Relaxed structures: SrAuAs

Films of SrAuAs were cut with (100) or (110) faces. Each has the bulk's composition, and bare surfaces. Indices refer to the conventional cell of the ordered crystal (I41md). The in-plane lattice was held at the bulk's, and all atoms relaxed.

SrAuAs (I41md), relaxed in r2SCAN (VASP):
{"group": "I4_1md", "cell": {"a": 4.41, "c": 15.481}, "sites": [["As", "4a", 0, 0, 0.1665], ["Au", "4a", 0, 0, 0.3335], ["Sr", "4a", 0, 0, 0.7501]]}

SrAuAs (I41md), relaxed in PBEsol (VASP):
{"group": "I4_1md", "cell": {"a": 4.368, "c": 15.355}, "sites": [["As", "4a", 0, 0, 0.1667], ["Au", "4a", 0, 0, 0.3334], ["Sr", "4a", 0, 0, 0.7501]]}

The (100) surface of SrAuAs (I41md), 8.8 Å film, relaxed in r2SCAN (VASP):
24
Lattice="4.4104 0 0 0 15.4812 0 0 0 19.5633" pbc="T T F"
As 2.205 1.335 6.245
Sr 2.205 7.282 6.438
As 0 5.117 6.479
Au 0 2.569 6.562
Sr 0 11.937 6.842
Au 2.205 14.467 6.817
As 0 8.977 8.221
Au 2.205 10.226 8.5
Sr 2.205 3.813 8.567
Au 0 6.411 8.672
As 2.205 12.853 8.739
Sr 0 0.153 8.8
As 0 5.112 10.824
Sr 2.205 7.894 10.763
Au 2.205 14.151 10.891
Sr 0 11.554 10.997
Au 0 2.486 11.064
As 2.205 1.236 11.342
Sr 2.205 4.196 12.721
Au 0 6.726 12.746
Au 2.205 10.31 13.001
As 2.205 12.858 13.085
Sr 0 15.023 13.125
As 0 9.076 13.318

The (100) surface of SrAuAs (I41md), 8.8 Å film, relaxed in PBEsol (VASP):
24
Lattice="4.368 0 0 0 15.3544 0 0 0 19.5633" pbc="T T F"
As 2.184 1.332 6.254
As 0 5.064 6.488
Sr 2.184 7.229 6.47
Au 0 2.544 6.601
Au 2.184 14.346 6.841
Sr 0 11.852 6.856
As 0 8.897 8.202
Au 2.184 10.147 8.485
Sr 2.184 3.787 8.602
Au 0 6.355 8.669
Sr 0 0.146 8.835
As 2.184 12.745 8.756
Sr 2.184 7.823 10.728
As 0 5.068 10.807
Au 2.184 14.032 10.894
Sr 0 11.464 10.961
Au 0 2.47 11.078
As 2.184 1.22 11.361
Sr 2.184 4.174 12.708
Au 0 6.669 12.722
Au 2.184 10.221 12.963
As 2.184 12.741 13.076
Sr 0 14.906 13.094
As 0 9.009 13.31

The (110) surface of SrAuAs (I41md), 12.4 Å film, relaxed in r2SCAN (VASP):
24
Lattice="6.2372 0 0 -3.1186 7.7406 0 0 0 23.8289" pbc="T T F"
As 3.303 6.568 6.157
Sr 0.078 7.654 6.598
Au -0.096 1.164 6.848
As 4.489 2.711 7.882
Au -1.731 5.252 7.915
Sr 1.456 3.892 8.059
Au 3.259 1.268 9.577
As 0.012 6.419 9.566
Sr -3.029 7.677 9.693
As 1.565 2.547 11.056
Sr -1.544 3.878 11.106
Au 1.593 5.16 11.124
Sr 3.134 0.007 12.723
Au 0.033 1.29 12.705
As 3.124 6.417 12.773
Sr 1.648 3.807 14.136
As 4.69 2.549 14.263
Au -1.419 5.139 14.252
Sr 6.134 0.022 15.77
Au 2.947 1.382 15.914
As -0.188 6.582 15.947
Au 1.463 5.034 16.981
Sr -1.481 3.784 17.231
As 1.744 2.698 17.672

The (110) surface of SrAuAs (I41md), 12.4 Å film, relaxed in PBEsol (VASP):
24
Lattice="6.1773 0 0 -3.0887 7.6772 0 0 0 23.8289" pbc="T T F"
As 3.256 6.476 6.22
Sr 0.068 7.593 6.652
Au -0.085 1.141 6.881
As 4.451 2.689 7.904
Au -1.685 5.211 7.98
Sr 1.448 3.868 8.086
Au 3.224 1.27 9.593
As 0.003 6.376 9.601
Sr -3.009 7.624 9.712
As 1.542 2.531 11.053
Sr -1.53 3.849 11.116
Au 1.582 5.119 11.13
Sr 3.103 0.011 12.713
Au 0.038 1.28 12.699
As 3.086 6.37 12.776
Sr 1.624 3.785 14.116
As 4.636 2.537 14.227
Au -1.409 5.108 14.236
Sr 6.081 0.03 15.743
Au 2.948 1.373 15.849
As -0.182 6.528 15.925
Au 1.46 4.979 16.948
Sr -1.476 3.754 17.177
As 1.712 2.638 17.609
